Relaxed structures: V3Au

Biaxial strain was applied to V3Au in the (110) plane. Positive strain is tensile. The atoms and the rest of the lattice relaxed, so that the only stress is the imposed one.

V3Au (Pm-3n), relaxed in mBEEF (VASP):
{"group": "Pm-3n", "cell": {"a": 4.819}, "sites": [["Au", "2a", 0, 0, 0], ["V", "6c", 0, 0.5, 0.25]]}

V3Au (Pm-3n), relaxed in BLYP (SIESTA):
{"group": "Pm-3n", "cell": {"a": 4.938}, "sites": [["Au", "2a", 0, 0, 0], ["V", "6c", 0, 0.5, 0.25]]}

V3Au (Pm-3n), -1.6% biaxial strain in the (110) plane, relaxed in r2SCAN (our DFT code):
{"group": "Cccm", "cell": {"a": 6.735, "b": 6.963, "c": 4.763}, "sites": [["Au", "4e", 0.25, 0.25, 0], ["V", "4b", 0, 0.5, 0.25], ["V", "8l", 0.1264, 0.1215, 0.5]]}

V3Au (Pm-3n), -1.6% biaxial strain in the (110) plane, relaxed in PBEsol (our DFT code):
{"group": "Cccm", "cell": {"a": 6.691, "b": 6.92, "c": 4.731}, "sites": [["Au", "4e", 0.25, 0.25, 0], ["V", "4b", 0, 0.5, 0.25], ["V", "8l", 0.1268, 0.1212, 0.5]]}

V3Au (Pm-3n), -1.6% biaxial strain in the (110) plane, relaxed in r2SCAN+SOC (our DFT code):
{"group": "Cccm", "cell": {"a": 6.728, "b": 6.953, "c": 4.757}, "sites": [["Au", "4e", 0.25, 0.25, 0], ["V", "4b", 0, 0.5, 0.25], ["V", "8l", 0.1265, 0.1217, 0.5]]}

V3Au (Pm-3n), -1.6% biaxial strain in the (110) plane, relaxed in HSE06 (our DFT code):
{"group": "Cccm", "cell": {"a": 6.712, "b": 6.914, "c": 4.746}, "sites": [["Au", "4e", 0.25, 0.25, 0], ["V", "4b", 0, 0.5, 0.25], ["V", "8l", 0.1256, 0.1229, 0.5]]}

V3Au (Pm-3n), -0.8% biaxial strain in the (110) plane, relaxed in r2SCAN (our DFT code):
{"group": "Cccm", "cell": {"a": 6.79, "b": 6.903, "c": 4.801}, "sites": [["Au", "4e", 0.25, 0.25, 0], ["V", "4b", 0, 0.5, 0.25], ["V", "8l", 0.1256, 0.1233, 0.5]]}

V3Au (Pm-3n), -0.8% biaxial strain in the (110) plane, relaxed in PBEsol (our DFT code):
{"group": "Cccm", "cell": {"a": 6.745, "b": 6.859, "c": 4.77}, "sites": [["Au", "4e", 0.25, 0.25, 0], ["V", "4b", 0, 0.5, 0.25], ["V", "8l", 0.1258, 0.123, 0.5]]}

V3Au (Pm-3n), -0.8% biaxial strain in the (110) plane, relaxed in r2SCAN+SOC (our DFT code):
{"group": "Cccm", "cell": {"a": 6.783, "b": 6.894, "c": 4.796}, "sites": [["Au", "4e", 0.25, 0.25, 0], ["V", "4b", 0, 0.5, 0.25], ["V", "8l", 0.1257, 0.1233, 0.5]]}

V3Au (Pm-3n), -0.8% biaxial strain in the (110) plane, relaxed in HSE06 (our DFT code):
{"group": "Cccm", "cell": {"a": 6.766, "b": 6.865, "c": 4.784}, "sites": [["Au", "4e", 0.25, 0.25, 0], ["V", "4b", 0, 0.5, 0.25], ["V", "8l", 0.1252, 0.1239, 0.5]]}

V3Au (Pm-3n), +0.8% biaxial strain in the (110) plane, relaxed in r2SCAN (our DFT code):
{"group": "Cccm", "cell": {"a": 6.79, "b": 6.9, "c": 4.879}, "sites": [["Au", "4e", 0.25, 0.25, 0], ["V", "4b", 0, 0.5, 0.25], ["V", "8l", 0.1268, 0.1245, 0.5]]}

V3Au (Pm-3n), +0.8% biaxial strain in the (110) plane, relaxed in PBEsol (our DFT code):
{"group": "Cccm", "cell": {"a": 6.742, "b": 6.854, "c": 4.846}, "sites": [["Au", "4e", 0.25, 0.25, 0], ["V", "4b", 0, 0.5, 0.25], ["V", "8l", 0.127, 0.1243, 0.5]]}

V3Au (Pm-3n), +0.8% biaxial strain in the (110) plane, relaxed in r2SCAN+SOC (our DFT code):
{"group": "Cccm", "cell": {"a": 6.784, "b": 6.892, "c": 4.873}, "sites": [["Au", "4e", 0.25, 0.25, 0], ["V", "4b", 0, 0.5, 0.25], ["V", "8l", 0.1267, 0.1244, 0.5]]}

V3Au (Pm-3n), +0.8% biaxial strain in the (110) plane, relaxed in HSE06 (our DFT code):
{"group": "Cccm", "cell": {"a": 6.778, "b": 6.875, "c": 4.861}, "sites": [["Au", "4e", 0.25, 0.25, 0], ["V", "4b", 0, 0.5, 0.25], ["V", "8l", 0.1261, 0.1249, 0.5]]}

V3Au (Pm-3n), +1.6% biaxial strain in the (110) plane, relaxed in r2SCAN (our DFT code):
{"group": "Cccm", "cell": {"a": 6.738, "b": 6.954, "c": 4.917}, "sites": [["Au", "4e", 0.25, 0.25, 0], ["V", "4b", 0, 0.5, 0.25], ["V", "8l", 0.1285, 0.124, 0.5]]}

V3Au (Pm-3n), +1.6% biaxial strain in the (110) plane, relaxed in PBEsol (our DFT code):
{"group": "Cccm", "cell": {"a": 6.689, "b": 6.908, "c": 4.885}, "sites": [["Au", "4e", 0.25, 0.25, 0], ["V", "4b", 0, 0.5, 0.25], ["V", "8l", 0.129, 0.1238, 0.5]]}

V3Au (Pm-3n), +1.6% biaxial strain in the (110) plane, relaxed in LDA (GPAW):
{"group": "Cccm", "cell": {"a": 6.641, "b": 6.864, "c": 4.854}, "sites": [["Au", "4e", 0.25, 0.25, 0], ["V", "4b", 0, 0.5, 0.25], ["V", "8l", 0.1292, 0.1238, 0.5]]}

V3Au (Pm-3n), +1.6% biaxial strain in the (110) plane, relaxed in r2SCAN+SOC (our DFT code):
{"group": "Cccm", "cell": {"a": 6.732, "b": 6.947, "c": 4.912}, "sites": [["Au", "4e", 0.25, 0.25, 0], ["V", "4b", 0, 0.5, 0.25], ["V", "8l", 0.1283, 0.1239, 0.5]]}

V3Au (Pm-3n), +1.6% biaxial strain in the (110) plane, relaxed in mBEEF (VASP):
{"group": "Cccm", "cell": {"a": 6.705, "b": 6.924, "c": 4.896}, "sites": [["Au", "4e", 0.25, 0.25, 0], ["V", "4b", 0, 0.5, 0.25], ["V", "8l", 0.1302, 0.123, 0.5]]}

V3Au (Pm-3n), +1.6% biaxial strain in the (110) plane, relaxed in HSE06 (our DFT code):
{"group": "Cccm", "cell": {"a": 6.738, "b": 6.93, "c": 4.9}, "sites": [["Au", "4e", 0.25, 0.25, 0], ["V", "4b", 0, 0.5, 0.25], ["V", "8l", 0.1271, 0.1247, 0.5]]}

V3Au (Pm-3n), +1.6% biaxial strain in the (110) plane, relaxed in BLYP (SIESTA):
{"group": "Cccm", "cell": {"a": 6.861, "b": 7.095, "c": 5.017}, "sites": [["Au", "4e", 0.25, 0.25, 0], ["V", "4b", 0, 0.5, 0.25], ["V", "8l", 0.1295, 0.1239, 0.5]]}

V3Au (Pm-3n), +1.6% biaxial strain in the (110) plane, other dimensions held, relaxed in r2SCAN (our DFT code):
{"group": "Cccm", "cell": {"a": 6.845, "b": 6.954, "c": 4.917}, "sites": [["Au", "4e", 0.25, 0.25, 0], ["V", "4b", 0, 0.5, 0.25], ["V", "8l", 0.1267, 0.1245, 0.5]]}

V3Au (Pm-3n), +1.6% biaxial strain in the (110) plane, other dimensions held, relaxed in PBEsol (our DFT code):
{"group": "Cccm", "cell": {"a": 6.8, "b": 6.908, "c": 4.885}, "sites": [["Au", "4e", 0.25, 0.25, 0], ["V", "4b", 0, 0.5, 0.25], ["V", "8l", 0.1269, 0.1243, 0.5]]}

V3Au (Pm-3n), +1.6% biaxial strain in the (110) plane, other dimensions held, relaxed in r2SCAN+SOC (our DFT code):
{"group": "Cccm", "cell": {"a": 6.837, "b": 6.947, "c": 4.912}, "sites": [["Au", "4e", 0.25, 0.25, 0], ["V", "4b", 0, 0.5, 0.25], ["V", "8l", 0.1267, 0.1245, 0.5]]}

V3Au (Pm-3n), +1.6% biaxial strain in the (110) plane, other dimensions held, relaxed in HSE06 (our DFT code):
{"group": "Cccm", "cell": {"a": 6.821, "b": 6.93, "c": 4.9}, "sites": [["Au", "4e", 0.25, 0.25, 0], ["V", "4b", 0, 0.5, 0.25], ["V", "8l", 0.1263, 0.1249, 0.5]]}
